Relaxed structures: Cd3Zn2Se3Te2

In Cd3Zn2Se3Te2, one Se atom in 9 (next to 4 Cd) was replaced by As, Br or Bi. All runs used one cell of 30 atoms, in which the atoms and the lattice relaxed.

Cd3Zn2Se3Te2 (P1), relaxed in r2SCAN:
30
Lattice="-1.6762 -4.3148 5.8645 -1.6756 8.6274 5.863 -9.6315 2.1573 -5.8627" pbc="T T T"
Zn -9.455 2.157 -5.667
Se -8.003 2.157 -3.679
Zn -8.316 4.314 -2.386
Te -10.724 -0.001 -1.281
Te -10.724 4.313 -1.282
Te -10.724 8.628 -1.282
Se -6.796 0 -0.45
Se -6.796 4.314 -0.451
Zn -11.131 2.156 0.197
Zn -11.131 6.47 0.197
Te -2.397 -0.001 0.809
Cd -7.254 2.157 1.042
Cd -7.254 6.471 1.041
Se -9.679 2.157 2.185
Se -9.679 6.471 2.185
Cd -2.98 -2.158 2.487
Cd -2.98 2.156 2.487
Se -5.553 -2.158 3.091
Se -5.553 2.156 3.09
Se -5.552 6.471 3.09
Zn -9.992 4.313 3.478
Zn -9.991 8.627 3.477
Cd -5.947 -0.001 4.577
Cd -5.947 4.314 4.577
Cd -5.947 8.628 4.576
Se -8.472 4.314 5.413
Te -4.073 -0.002 6.672
Te -4.073 4.312 6.672
Cd -8.93 6.471 6.905
Cd -4.656 2.155 8.351

Cd3Zn2Se3Te2 (P1), relaxed in PBEsol:
30
Lattice="-1.6609 -4.2798 5.82 -1.6599 8.5559 5.8176 -9.5439 2.1397 -5.8185" pbc="T T T"
Zn -9.368 2.14 -5.628
Se -7.927 2.14 -3.652
Zn -8.24 4.278 -2.373
Te -10.632 -0.001 -1.277
Te -10.632 4.278 -1.278
Te -10.632 8.557 -1.279
Se -6.735 0 -0.443
Se -6.734 4.278 -0.444
Zn -11.029 2.138 0.191
Zn -11.028 6.417 0.191
Te -2.377 -0.002 0.804
Cd -7.183 2.139 1.035
Cd -7.183 6.418 1.035
Se -9.587 2.139 2.167
Se -9.587 6.417 2.166
Cd -2.955 -2.141 2.465
Cd -2.955 2.137 2.464
Se -5.503 -2.14 3.073
Se -5.502 2.139 3.072
Se -5.502 6.417 3.071
Zn -9.9 4.277 3.446
Zn -9.9 8.556 3.445
Cd -5.892 0 4.546
Cd -5.892 4.278 4.546
Cd -5.892 8.557 4.545
Se -8.395 4.277 5.375
Te -4.037 -0.003 6.623
Te -4.037 4.276 6.622
Cd -8.843 6.416 6.854
Cd -4.615 2.136 8.283

Cd3Zn2Se3Te2 (P1), relaxed in r2SCAN+D3(BJ):
30
Lattice="-1.6661 -4.2882 5.8291 -1.6655 8.574 5.8275 -9.5816 2.144 -5.8297" pbc="T T T"
Zn -9.405 2.144 -5.634
Se -7.962 2.144 -3.656
Zn -8.27 4.287 -2.378
Te -10.664 0 -1.276
Te -10.664 4.287 -1.276
Te -10.664 8.574 -1.277
Se -6.76 0 -0.451
Se -6.76 4.287 -0.451
Zn -11.071 2.143 0.194
Zn -11.071 6.43 0.194
Te -2.382 -0.001 0.803
Cd -7.219 2.144 1.031
Cd -7.219 6.431 1.031
Se -9.628 2.143 2.173
Se -9.628 6.431 2.172
Cd -2.965 -2.145 2.478
Cd -2.965 2.142 2.478
Se -5.526 -2.144 3.068
Se -5.526 2.143 3.067
Se -5.525 6.431 3.067
Zn -9.936 8.574 3.45
Zn -9.936 4.286 3.45
Cd -5.914 0 4.552
Cd -5.914 4.287 4.551
Cd -5.913 8.575 4.551
Se -8.426 4.287 5.377
Te -4.048 -0.002 6.632
Te -4.048 4.286 6.631
Cd -8.885 6.43 6.859
Cd -4.631 2.142 8.306

As substituting for Se (next to 4 Cd) in Cd3Zn2Se3Te2 (P1), 1 in 9, relaxed in r2SCAN:
30
Lattice="-1.6699 -4.2943 5.8704 -1.6702 8.5966 5.8761 -9.637 2.146 -5.8811" pbc="T T T"
Zn -9.468 2.147 -5.672
Se -8.019 2.148 -3.7
Zn -8.308 4.291 -2.39
Te -10.729 -0.001 -1.297
Te -10.734 4.293 -1.304
Te -10.725 8.598 -1.299
Se -6.803 -0.013 -0.466
Se -6.798 4.311 -0.453
Zn -11.138 2.149 0.199
Zn -11.119 6.445 0.187
Te -2.401 -0.033 0.802
Cd -7.23 2.143 1.027
Cd -7.239 6.457 1.046
Se -9.67 2.144 2.17
Se -9.68 6.451 2.177
Cd -3.039 -2.161 2.546
Cd -2.981 2.143 2.47
As -5.54 -2.147 3.087
Se -5.543 2.162 3.094
Se -5.554 6.44 3.108
Zn -9.979 4.292 3.463
Zn -9.975 8.605 3.48
Cd -5.939 -0.051 4.523
Cd -5.943 8.655 4.546
Cd -5.955 4.294 4.6
Se -8.483 4.304 5.404
Te -4.074 0.022 6.673
Te -4.054 4.309 6.679
Cd -8.856 6.445 6.982
Cd -4.664 2.166 8.379

As substituting for Se (next to 4 Cd) in Cd3Zn2Se3Te2 (P1), 1 in 9, relaxed in PBEsol:
30
Lattice="-1.6534 -4.2595 5.8258 -1.657 8.5264 5.8302 -9.5471 2.1317 -5.8358" pbc="T T T"
Zn -9.381 2.133 -5.632
Se -7.939 2.134 -3.673
Zn -8.232 4.258 -2.375
Te -10.633 0.002 -1.29
Te -10.641 4.259 -1.301
Te -10.632 8.531 -1.294
Se -6.738 -0.011 -0.456
Se -6.735 4.278 -0.444
Zn -11.035 2.134 0.194
Zn -11.016 6.393 0.181
Te -2.382 -0.036 0.798
Cd -7.159 2.128 1.022
Cd -7.17 6.407 1.041
Se -9.577 2.128 2.153
Se -9.588 6.401 2.16
Cd -2.955 2.125 2.444
Cd -3.005 -2.146 2.52
As -5.487 -2.128 3.068
Se -5.492 2.145 3.075
Se -5.505 6.393 3.091
Zn -9.888 4.258 3.432
Zn -9.884 8.539 3.45
Cd -5.884 -0.047 4.496
Cd -5.888 8.587 4.518
Cd -5.899 4.26 4.566
Se -8.405 4.272 5.368
Te -4.04 0.023 6.622
Te -4.019 4.273 6.627
Cd -8.774 6.396 6.927
Cd -4.623 2.148 8.31

As substituting for Se (next to 4 Cd) in Cd3Zn2Se3Te2 (P1), 1 in 9, relaxed in r2SCAN+D3(BJ):
30
Lattice="-1.6601 -4.2665 5.8344 -1.6577 8.5423 5.842 -9.5843 2.1296 -5.8481" pbc="T T T"
Zn -9.416 2.131 -5.642
Se -7.976 2.132 -3.678
Zn -8.259 4.262 -2.382
Te -10.665 -0.002 -1.292
Te -10.671 4.263 -1.301
Te -10.66 8.541 -1.293
Se -6.765 -0.017 -0.465
Se -6.758 4.282 -0.452
Zn -11.076 2.134 0.195
Zn -11.055 6.402 0.183
Te -2.387 -0.035 0.796
Cd -7.191 2.127 1.017
Cd -7.2 6.414 1.038
Se -9.615 2.128 2.156
Se -9.624 6.408 2.164
Cd -3.021 -2.148 2.536
Cd -2.965 2.129 2.459
As -5.512 -2.134 3.064
Se -5.514 2.15 3.073
Se -5.525 6.399 3.088
Zn -9.921 4.262 3.433
Zn -9.915 8.548 3.454
Cd -5.903 -0.051 4.499
Cd -5.906 8.6 4.523
Cd -5.92 4.266 4.579
Se -8.436 4.275 5.368
Te -4.049 0.025 6.632
Te -4.026 4.283 6.64
Cd -8.81 6.4 6.937
Cd -4.638 2.153 8.335

Br substituting for Se (next to 4 Cd) in Cd3Zn2Se3Te2 (P1), 1 in 9, relaxed in r2SCAN:
30
Lattice="-1.6808 -4.3411 5.907 -1.6788 8.6776 5.9042 -9.7118 2.1695 -5.9212" pbc="T T T"
Zn -9.54 2.148 -5.717
Se -8.103 2.161 -3.707
Zn -8.387 4.355 -2.435
Te -10.765 -0.007 -1.258
Te -10.795 4.341 -1.293
Te -10.804 8.67 -1.296
Se -6.851 0.021 -0.477
Se -6.876 4.325 -0.479
Zn -11.201 2.186 0.192
Zn -11.23 6.504 0.191
Te -2.412 0.049 0.82
Cd -7.344 6.5 1.022
Cd -7.329 2.178 1.057
Se -9.766 2.171 2.189
Se -9.772 6.498 2.182
Cd -2.759 -2.172 2.457
Cd -2.995 2.192 2.561
Se -5.568 6.499 3.044
Br -5.547 -2.16 3.092
Se -5.583 2.174 3.087
Zn -10.062 4.333 3.486
Zn -10.045 8.656 3.469
Cd -5.999 4.357 4.559
Cd -6.024 0.182 4.742
Cd -6.007 8.492 4.687
Se -8.528 4.326 5.426
Te -4.069 -0.021 6.735
Te -4.115 4.313 6.695
Cd -9.145 6.506 6.8
Cd -4.645 2.157 8.42

Br substituting for Se (next to 4 Cd) in Cd3Zn2Se3Te2 (P1), 1 in 9, relaxed in PBEsol:
30
Lattice="-1.6638 -4.3046 5.863 -1.6636 8.6067 5.8613 -9.6136 2.1526 -5.8763" pbc="T T T"
Zn -9.44 2.131 -5.678
Se -8.014 2.144 -3.679
Zn -8.301 4.319 -2.424
Te -10.663 -0.006 -1.256
Te -10.69 4.309 -1.288
Te -10.7 8.599 -1.291
Se -6.785 0.024 -0.469
Se -6.81 4.29 -0.469
Zn -11.087 2.168 0.183
Zn -11.117 6.453 0.186
Te -2.388 0.053 0.818
Cd -7.264 6.446 1.018
Cd -7.249 2.16 1.052
Se -9.662 2.155 2.172
Se -9.668 6.445 2.164
Cd -2.75 -2.153 2.437
Cd -2.968 2.175 2.54
Se -5.515 6.446 3.03
Br -5.495 -2.143 3.078
Se -5.531 2.16 3.074
Zn -9.947 8.585 3.438
Zn -9.961 4.3 3.455
Cd -5.938 4.324 4.537
Cd -5.96 0.174 4.708
Cd -5.944 8.43 4.657
Se -8.444 4.29 5.393
Te -4.077 4.277 6.648
Te -4.03 -0.021 6.688
Cd -9.041 6.455 6.758
Cd -4.601 2.139 8.354

Br substituting for Se (next to 4 Cd) in Cd3Zn2Se3Te2 (P1), 1 in 9, relaxed in r2SCAN+D3(BJ):
30
Lattice="-1.6696 -4.3133 5.8709 -1.6684 8.62 5.8664 -9.6607 2.1567 -5.8882" pbc="T T T"
Zn -9.491 2.135 -5.681
Se -8.063 2.146 -3.682
Zn -8.341 4.326 -2.428
Te -10.703 -0.008 -1.251
Te -10.733 4.314 -1.286
Te -10.742 8.613 -1.291
Se -6.81 0.024 -0.479
Se -6.84 4.295 -0.481
Zn -11.138 2.171 0.187
Zn -11.172 6.463 0.188
Te -2.399 0.05 0.814
Cd -7.294 2.163 1.047
Cd -7.309 6.457 1.008
Se -9.713 2.157 2.177
Se -9.72 6.455 2.168
Cd -2.751 -2.157 2.451
Cd -2.979 2.178 2.553
Se -5.537 6.458 3.013
Br -5.52 -2.147 3.064
Se -5.555 2.157 3.062
Zn -9.988 8.598 3.442
Zn -10.004 4.306 3.459
Cd -5.965 4.33 4.527
Cd -5.967 8.445 4.649
Cd -5.987 0.172 4.71
Se -8.478 4.299 5.391
Te -4.093 4.285 6.649
Te -4.042 -0.025 6.69
Cd -9.094 6.468 6.759
Cd -4.614 2.14 8.37

Bi substituting for Se (next to 4 Cd) in Cd3Zn2Se3Te2 (P1), 1 in 9, relaxed in r2SCAN:
30
Lattice="-1.6501 -4.3184 5.8844 -1.6716 8.6693 5.9022 -9.7393 2.1725 -5.9462" pbc="T T T"
Zn -9.601 2.159 -5.728
Se -8.161 2.182 -3.75
Zn -8.395 4.347 -2.433
Te -10.825 4.341 -1.356
Te -10.738 0.011 -1.278
Te -10.83 8.687 -1.335
Se -6.848 0.027 -0.53
Se -6.896 4.371 -0.47
Zn -11.211 6.504 0.125
Zn -11.216 2.198 0.156
Te -2.431 -0.028 0.832
Cd -7.283 2.177 1.006
Cd -7.345 6.531 1.021
Se -9.737 2.178 2.128
Se -9.782 6.522 2.141
Cd -2.998 2.172 2.49
Cd -2.8 -2.228 2.563
Bi -5.561 -2.127 3.033
Se -5.584 6.462 3.049
Se -5.58 2.236 3.076
Zn -10.064 4.331 3.416
Zn -10.025 8.695 3.443
Cd -6 4.359 4.598
Cd -5.965 8.542 4.631
Cd -5.977 0.132 4.65
Se -8.555 4.333 5.346
Te -4.049 0.041 6.73
Te -4.059 4.326 6.664
Cd -9.075 6.506 6.828
Cd -4.638 2.202 8.408

Bi substituting for Se (next to 4 Cd) in Cd3Zn2Se3Te2 (P1), 1 in 9, relaxed in PBEsol:
30
Lattice="-1.6317 -4.2818 5.8464 -1.6536 8.592 5.861 -9.6425 2.1553 -5.9103" pbc="T T T"
Zn -9.509 2.14 -5.691
Se -8.075 2.166 -3.728
Zn -8.31 4.311 -2.423
Te -10.724 4.303 -1.358
Te -10.629 0.009 -1.27
Te -10.728 8.612 -1.333
Se -6.777 0.03 -0.525
Se -6.824 4.333 -0.466
Zn -11.103 2.18 0.148
Zn -11.1 6.447 0.117
Te -2.415 -0.037 0.835
Cd -7.203 2.159 1
Cd -7.267 6.475 1.012
Se -9.636 2.159 2.109
Se -9.683 6.465 2.123
Cd -2.762 -2.217 2.549
Cd -2.968 2.151 2.467
Bi -5.506 -2.111 3.009
Se -5.53 6.409 3.029
Se -5.524 2.214 3.06
Zn -9.963 4.292 3.384
Zn -9.918 8.619 3.41
Cd -5.911 0.128 4.621
Cd -5.937 4.323 4.566
Cd -5.898 8.472 4.603
Se -8.47 4.295 5.311
Te -4.022 4.285 6.619
Te -4.012 0.039 6.685
Cd -8.98 6.452 6.77
Cd -4.59 2.18 8.351

Bi substituting for Se (next to 4 Cd) in Cd3Zn2Se3Te2 (P1), 1 in 9, relaxed in r2SCAN+D3(BJ):
30
Lattice="-1.638 -4.2895 5.8505 -1.6605 8.6119 5.8683 -9.6861 2.1589 -5.9165" pbc="T T T"
Zn -9.552 2.144 -5.697
Se -8.119 2.169 -3.729
Zn -8.347 4.321 -2.427
Te -10.764 4.313 -1.355
Te -10.67 0.01 -1.271
Te -10.765 8.632 -1.331
Se -6.804 0.028 -0.533
Se -6.857 4.344 -0.472
Zn -11.148 6.463 0.118
Zn -11.15 2.185 0.15
Te -2.42 -0.034 0.829
Cd -7.239 2.161 0.996
Cd -7.308 6.491 1.009
Se -9.679 2.165 2.113
Se -9.728 6.482 2.126
Cd -2.982 2.154 2.48
Cd -2.785 -2.218 2.562
Bi -5.534 -2.112 3.01
Se -5.554 6.416 3.021
Se -5.549 2.223 3.057
Zn -10.005 4.304 3.383
Zn -9.964 8.637 3.414
Cd -5.937 0.132 4.63
Cd -5.964 4.333 4.578
Cd -5.923 8.483 4.602
Se -8.507 4.308 5.309
Te -4.032 4.299 6.625
Te -4.021 0.04 6.691
Cd -9.028 6.466 6.779
Cd -4.608 2.188 8.367
